Relaxed structures: WMo2VSe8

One point defect at a time was put into WMo2VSe8: Se vacancy (site 2 of 4); Mo vacancy. The perfect cell has 36 atoms. Its lattice was held, and the atoms relaxed.

A neutral Se vacancy (site 2 of 4) in WMo2VSe8 (P-6m2), 36-atom cell, spin-polarized, relaxed in PBE+D3(BJ) (VASP):
{"group": "P31m", "cell": {"a": 5.685, "c": 25.264}, "sites": [["Mo", "1a", 0, 0, 0.2487], ["Mo", "1a", 0, 0, 0.7478], ["Mo", "2b", "1/3", "2/3", 0.2482], ["Mo", "2b", "1/3", "2/3", 0.7482], ["Se", "1a", 0, 0, 0.4315], ["Se", "1a", 0, 0, 0.5648], ["Se", "1a", 0, 0, 0.9981], ["Se", "2b", "1/3", "2/3", 0.0675], ["Se", "2b", "1/3", "2/3", 0.4315], ["Se", "2b", "1/3", "2/3", 0.5648], ["Se", "2b", "1/3", "2/3", 0.929], ["Se", "3c", 0, 0.6661, 0.3145], ["Se", "3c", 0, 0.6661, 0.6819], ["Se", "3c", 0, 0.6681, 0.1821], ["Se", "3c", 0, 0.6681, 0.8143], ["V", "3c", 0, 0.5759, 0.9983], ["W", "3c", 0, 0.6667, 0.4981]]}

A neutral Mo vacancy in WMo2VSe8 (P-6m2), 36-atom cell, spin-polarized, relaxed in PBE+D3(BJ) (VASP):
{"group": "P31m", "cell": {"a": 5.685, "c": 25.264}, "sites": [["Mo", "1a", 0, 0, 0.7528], ["Mo", "2b", "1/3", "2/3", 0.2461], ["Mo", "2b", "1/3", "2/3", 0.7528], ["Se", "1a", 0, 0, 0.0636], ["Se", "1a", 0, 0, 0.4331], ["Se", "1a", 0, 0, 0.5664], ["Se", "1a", 0, 0, 0.9376], ["Se", "2b", "1/3", "2/3", 0.0641], ["Se", "2b", "1/3", "2/3", 0.4328], ["Se", "2b", "1/3", "2/3", 0.5665], ["Se", "2b", "1/3", "2/3", 0.9376], ["Se", "3c", 0, 0.6667, 0.819], ["Se", "3c", 0, 0.6667, 0.6865], ["Se", "3c", 0, 0.67, 0.312], ["Se", "3c", 0, 0.6708, 0.1814], ["V", "3c", 0, 0.6662, 0.0008], ["W", "3c", 0, 0.666, 0.4997]]}
